Relaxed structures: Hf3SSe5

In Hf3SSe5, a fraction x of the Se atoms was replaced by Te. Every composition used one cell of 9 atoms with 5 of these sites, and the atoms and the lattice relaxed.

Hf3SSe5 (R3), relaxed in r2SCAN+D3(BJ):
{"group": "R3", "cell": {"a": 6.46, "c": 18.525}, "sites": [["Hf", "9b", 0.0001, 0.6703, 0.9987], ["S", "3a", 0, 0, 0.9241], ["Se", "3a", 0, 0, 0.2478], ["Se", "3a", 0, 0, 0.5812], ["Se", "9b", 0.0028, 0.3338, 0.417]]}

Hf3SSe5 (R3), relaxed in rVV10:
{"group": "R3", "cell": {"a": 6.533, "c": 18.491}, "sites": [["Hf", "9b", 0.0039, 0.6668, 0.6681], ["S", "3a", 0, 0, 0.0771], ["Se", "3a", 0, 0, 0.4207], ["Se", "3a", 0, 0, 0.754], ["Se", "9b", 0.0006, 0.3365, 0.9146]]}

Hf3STe2Se3 (P1), relaxed in rVV10:
9
Lattice="3.4577 1.8786 6.5444 -3.1926 1.8763 6.4049 0.1307 -3.8941 6.5173" pbc="T T T"
S 0 0.013 1.386
Hf 1.173 -1.964 6.536
Hf -2.098 -0.021 6.481
Hf 1.319 1.847 6.535
Se 0.092 -0.01 8.076
Te -0.767 -2.019 11.137
Se -0.809 1.781 11.395
Se 2.471 -0.08 11.48
Te 0.202 -0.104 14.841

Hf3STe4Se (P1), relaxed in rVV10:
9
Lattice="3.3338 1.8821 6.6128 -3.4568 1.8914 6.6752 -0.0535 -3.9907 6.7103" pbc="T T T"
S 0.033 -0.008 1.354
Hf 1.004 -2.099 6.679
Hf -2.341 -0.041 6.715
Te -0.019 -0.044 8.495
Te -1.305 1.773 11.524
Te -1.197 -2.138 11.567
Se 2.104 -0.125 11.801
Hf 1.108 -2.065 13.401
Te -0.148 -0.112 15.167

Hf3STe5 (R3), relaxed in rVV10:
{"group": "R3", "cell": {"a": 6.847, "c": 20.18}, "sites": [["Hf", "9b", 0.001, 0.679, 0.9964], ["S", "3a", 0, 0, 0.9317], ["Te", "3a", 0, 0, 0.2421], ["Te", "3a", 0, 0, 0.5759], ["Te", "9b", 0.0083, 0.3353, 0.4203]]}
